Relaxed structures: Y6CuBi2

One point defect at a time was put into Y6CuBi2: Bi-on-Y antisite (11-fold site); Cu-on-Y antisite (14-fold site); Bi interstitial. The perfect cell has 27 atoms. Its lattice was held, and the atoms relaxed.

Y6CuBi2 (P31m), spin-polarized, relaxed in r2SCAN:
{"group": "P31m", "cell": {"a": 8.4, "c": 4.191}, "sites": [["Bi", "2b", "1/3", "2/3", 0.5], ["Cu", "1a", 0, 0, 0.9999], ["Y", "3c", 0, 0.4051, 0], ["Y", "3c", 0, 0.7625, 0.5001]]}

Y6CuBi2 (P31m), spin-polarized, relaxed in PBEsol:
{"group": "P31m", "cell": {"a": 8.362, "c": 4.042}, "sites": [["Bi", "2b", "1/3", "2/3", 0.4999], ["Cu", "1a", 0, 0, 0.0001], ["Y", "3c", 0, 0.4011, 0], ["Y", "3c", 0, 0.7592, 0.5001]]}

A neutral Bi-on-Y antisite (11-fold site) in Y6CuBi2 (P31m), 27-atom cell, spin-polarized, relaxed in r2SCAN:
27
Lattice="-4.2002 7.275 4.1905 -4.2002 -7.275 4.1905 8.4005 0 4.1905" pbc="T T T"
Y -1.987 0 2.186
Cu 7.817 0 4.036
Y -1.539 -2.891 4.174
Cu 0.107 0 4.188
Y 3.379 0 4.209
Y -1.539 2.891 4.174
Y -3.061 -5.643 6.027
Y -3.061 5.643 6.027
Bi -4.054 -2.668 6.171
Bi -4.054 2.668 6.171
Bi 0.062 -4.684 6.347
Bi 0.062 4.684 6.347
Bi 4.216 -2.382 6.352
Y 1.012 -1.659 6.448
Y 1.012 1.659 6.448
Bi 4.216 2.382 6.352
Y -2.124 0 6.483
Bi -5.233 0 8.121
Y 2.483 -4.402 8.397
Y -1.682 -3.081 8.424
Y -1.682 3.081 8.424
Y 2.483 4.402 8.397
Cu -0.01 0 8.522
Y 3.442 0 8.558
Y -2.315 0 10.15
Y 1.024 -1.731 10.578
Y 1.024 1.731 10.578

A neutral Bi-on-Y antisite (11-fold site) in Y6CuBi2 (P31m), 27-atom cell, spin-polarized, relaxed in PBEsol:
27
Lattice="-4.1812 7.242 4.0421 -4.1812 -7.242 4.0421 8.3623 0 4.0421" pbc="T T T"
Y -1.967 0 2.21
Cu 7.835 0 3.914
Y -1.547 -2.889 4.006
Cu 0.173 0 4.035
Y -1.547 2.889 4.006
Y 3.362 0 4.144
Y -3.048 -5.594 5.853
Bi -4.055 -2.631 5.917
Bi -4.055 2.631 5.917
Y -3.048 5.594 5.853
Bi 0.049 -4.672 6.142
Bi 4.179 -2.41 6.136
Y -2.122 0 6.137
Bi 4.179 2.41 6.136
Bi 0.049 4.672 6.142
Y 1.012 -1.67 6.203
Y 1.012 1.67 6.203
Bi -5.104 0 7.86
Y 2.473 -4.435 8.123
Y -1.684 -3.018 8.112
Y 3.406 0 8.143
Y -1.684 3.018 8.112
Y 2.473 4.435 8.123
Cu -0.079 0 8.202
Y -2.333 0 9.827
Y 1.036 -1.719 10.188
Y 1.036 1.719 10.188

A neutral Cu-on-Y antisite (14-fold site) in Y6CuBi2 (P31m), 27-atom cell, spin-polarized, relaxed in r2SCAN:
27
Lattice="-4.2002 7.275 4.1905 -4.2002 -7.275 4.1905 8.4005 0 4.1905" pbc="T T T"
Y 0.994 -1.734 2.107
Y 0.994 1.734 2.107
Y -2.029 0 2.264
Y 3.49 0 4.147
Y -1.721 -3.009 4.188
Cu 0.084 0 4.184
Cu 8.24 0 4.237
Y -1.721 3.009 4.188
Y -2.013 0 6.118
Bi -0.036 -4.832 6.32
Bi 4.17 -2.477 6.279
Bi -4.239 -2.425 6.258
Y 0.996 -1.745 6.263
Y 0.996 1.745 6.263
Bi -4.239 2.425 6.258
Bi 4.17 2.477 6.279
Bi -0.036 4.832 6.32
Y 2.463 -4.517 8.33
Cu -0.102 0 8.338
Y 2.463 4.517 8.33
Y -1.745 -2.738 8.439
Y -4.892 0 8.445
Y 3.35 0 8.365
Y -1.745 2.738 8.439
Y 0.974 -1.677 10.491
Cu -1.438 0 10.457
Y 0.974 1.677 10.491

A neutral Cu-on-Y antisite (14-fold site) in Y6CuBi2 (P31m), 27-atom cell, spin-polarized, relaxed in PBEsol:
27
Lattice="-4.1812 7.242 4.0421 -4.1812 -7.242 4.0421 8.3623 0 4.0421" pbc="T T T"
Y 1.014 -1.707 1.983
Y 1.014 1.707 1.983
Y -2.061 0 2.229
Y -1.711 -2.96 4.046
Cu 0.117 0 4.026
Y 3.468 0 3.955
Y -1.711 2.96 4.046
Cu 8.103 0 4.074
Y -2.018 0 5.85
Bi 4.155 -2.462 6.049
Y 1.018 -1.745 6.035
Y 1.018 1.745 6.035
Bi 4.155 2.462 6.049
Bi -0.035 -4.766 6.103
Bi -4.215 -2.426 6.06
Bi -4.215 2.426 6.06
Bi -0.035 4.766 6.103
Cu -0.119 0 8.047
Y 2.475 -4.466 8.057
Y -1.69 -2.684 8.127
Y 3.324 0 8.112
Y -1.69 2.684 8.127
Y 2.475 4.466 8.057
Y -4.846 0 8.154
Cu -1.568 0 10.058
Y 0.97 -1.655 10.162
Y 0.97 1.655 10.162

A neutral Bi interstitial in Y6CuBi2 (P31m), 27-atom cell, spin-polarized, relaxed in r2SCAN:
28
Lattice="-4.2002 7.275 4.1905 -4.2002 -7.275 4.1905 8.4005 0 4.1905" pbc="T T T"
Cu -0.095 -0.257 0.205
Y -2.133 -0.151 2.143
Y 1.01 1.564 2.108
Cu -0.059 -0.297 4.003
Y -1.71 2.817 4.137
Y -1.689 -3.146 4.179
Y 3.439 -0.194 4.206
Y 1.033 1.508 5.817
Y 1.03 -1.962 6.024
Y -2.093 -0.2 5.972
Bi 0.02 -5.009 6.324
Bi 4.169 -2.675 6.286
Bi -4.199 -2.557 6.257
Bi -4.186 2.213 6.276
Bi 4.153 2.341 6.258
Bi 0.079 4.602 6.304
Y -3.1 5.304 6.293
Y -1.71 -3.081 8.306
Y 3.222 -0.081 8.332
Bi -0.12 -0.282 8.371
Y -4.87 -0.183 8.424
Cu 0.97 2.204 8.38
Y -1.764 2.691 8.36
Y 2.457 -4.443 8.455
Y 2.6 4.227 8.46
Y 1.069 -1.904 10.734
Y -2.095 -0.165 10.741
Y 1.042 1.498 10.933

A neutral Bi interstitial in Y6CuBi2 (P31m), 27-atom cell, spin-polarized, relaxed in PBEsol:
28
Lattice="-4.1812 7.242 4.0421 -4.1812 -7.242 4.0421 8.3623 0 4.0421" pbc="T T T"
Cu -0.089 -0.304 0.231
Y 1 1.564 2.008
Cu -0.112 -0.346 3.789
Y -1.669 -3.07 4.044
Y 3.413 -0.2 4.037
Y -1.725 2.776 4.034
Y 0.969 1.465 5.528
Y 1.056 -1.974 5.773
Y -2.108 -0.159 5.761
Bi -4.162 -2.567 6.048
Bi -0.016 -4.968 6.075
Bi 4.173 -2.634 6.077
Y 6.154 -0.094 6.061
Bi -4.21 2.22 6.076
Bi 4.072 2.313 6.064
Bi 0.108 4.564 6.089
Y -3.01 5.221 6.061
Y -1.676 -3.048 8.044
Y 2.424 -4.393 8.118
Bi -0.085 -0.275 8.084
Y -4.86 -0.181 8.121
Y 3.177 -0.118 8.065
Cu 1.116 2.21 8.062
Y -1.675 2.626 8.074
Y 2.618 4.311 8.167
Y 1.098 -1.955 10.381
Y -2.115 -0.123 10.391
Y 0.984 1.498 10.613
